Relaxed structures: NaMgVO4

One point defect at a time was put into NaMgVO4: V vacancy; V-on-Mg antisite. The perfect cell has 28 atoms. Its lattice was held, and the atoms relaxed.

A neutral V vacancy in NaMgVO4 (Cmcm), 28-atom cell, spin-polarized, relaxed in PBEsol (Quantum ESPRESSO) (doubtful: the cell, or its vacuum, may be too small for this result):
{"group": "Imm2", "cell": {"a": 5.602, "b": 13.534, "c": 8.809}, "sites": [["Mg", "4d", 0, 0.1147, 0.9819], ["Mg", "4d", 0, 0.3618, 0.0192], ["Na", "2a", 0, 0, 0.61], ["Na", "2b", 0, 0.5, 0.7142], ["Na", "4d", 0, 0.2281, 0.3141], ["O", "4c", 0.1365, 0.5, 0.9732], ["O", "4c", 0.2479, 0, 0.962], ["O", "4d", 0, 0.0494, 0.2153], ["O", "4d", 0, 0.1433, 0.7514], ["O", "4d", 0, 0.3392, 0.7884], ["O", "4d", 0, 0.3948, 0.2436], ["O", "8e", 0.242, 0.2404, 0.0437], ["V", "2b", 0, 0.5, 0.3468], ["V", "4d", 0, 0.2507, 0.6561]]}

A neutral V-on-Mg antisite in NaMgVO4 (Cmcm), 28-atom cell, spin-polarized, relaxed in PBEsol (Quantum ESPRESSO):
{"group": "C2/m", "cell": {"a": 16.148, "b": 5.602, "c": 8.809, "beta": 123.06}, "sites": [["Mg", "2d", 0, 0.5, 0.5], ["Mg", "4i", 0.2476, 0.5, 0.7485], ["Na", "4i", 0.1233, 0, 0.8057], ["Na", "4i", 0.1248, 0.5, 0.3075], ["O", "4i", 0.0265, 0.5, 0.7512], ["O", "4i", 0.0291, 0, 0.2472], ["O", "4i", 0.2225, 0.5, 0.9526], ["O", "4i", 0.2234, 0, 0.4487], ["O", "8j", 0.119, 0.2418, 0.0788], ["O", "8j", 0.1247, 0.2543, 0.5845], ["V", "2a", 0, 0, 0], ["V", "4i", 0.1224, 0.5, 0.9666], ["V", "4i", 0.1255, 0, 0.4683]]}
